Relaxed structures: CoPd2

Films of CoPd2 were cut with (001) or (100) faces. Each has the bulk's composition, and bare surfaces. Indices refer to the conventional cell of the ordered crystal (C2/m). On the hexagonal axes of the simpler crystal in which Co and Pd aren't told apart, (001) is of the type {10-11} and (100) is of the type {10-12}. The in-plane lattice was held at the bulk's, and all atoms relaxed.

CoPd2 (C2/m), spin-polarized, relaxed in PBEsol:
{"group": "C2/m", "cell": {"a": 10.092, "b": 2.681, "c": 6.187, "beta": 106.08}, "sites": [["Co", "4i", 0.1541, 0, 0.027], ["Pd", "4i", 0.0278, 0.5, 0.2698], ["Pd", "4i", 0.1889, 0, 0.6403]]}

The (001) surface of CoPd2 (C2/m), 11.9 Å film, spin-polarized, relaxed in PBEsol:
12
Lattice="2.6811 0 0 -1.3406 5.046 0 0 0 23.2218" pbc="T T F"
Pd 1.341 4.223 6.53
Pd 1.341 1.529 7.041
Co 0 3.224 8.476
Co 0 0.214 8.784
Pd 1.341 1.899 10.244
Pd 0 4.24 10.774
Pd 0 0.901 12.447
Pd 1.341 3.242 12.977
Co 0 4.927 14.437
Co 0 1.917 14.746
Pd 1.341 3.612 16.181
Pd 1.341 0.918 16.692

The (001) surface of CoPd2 (C2/m), 11.9 Å film, spin-polarized, relaxed in r2SCAN:
12
Lattice="2.7298 0 0 -1.3649 5.1129 0 0 0 23.2218" pbc="T T F"
Pd 1.365 4.299 6.516
Pd 1.365 1.547 7.035
Co 0 3.275 8.445
Co 0 0.23 8.795
Pd 1.365 1.943 10.239
Pd 0 4.3 10.769
Pd 0 0.91 12.452
Pd 1.365 3.266 12.983
Co 0 4.979 14.427
Co 0 1.934 14.777
Pd 1.365 3.662 16.187
Pd 1.365 0.91 16.705

The (100) surface of CoPd2 (C2/m), 9.7 Å film, spin-polarized, relaxed in PBEsol:
12
Lattice="2.6811 0 0 0 6.1873 0 0 0 22.1575" pbc="T T F"
Pd 1.341 1.524 6.603
Co 0 5.902 7.783
Pd 0 3.454 8
Pd 1.341 1.361 9.27
Co 1.341 5.037 9.581
Pd 0 3.21 10.8
Pd 0 0.182 11.358
Co 1.341 4.543 12.576
Pd 1.341 2.031 12.888
Pd 0 6.126 14.158
Co 0 3.678 14.375
Pd 1.341 1.869 15.555
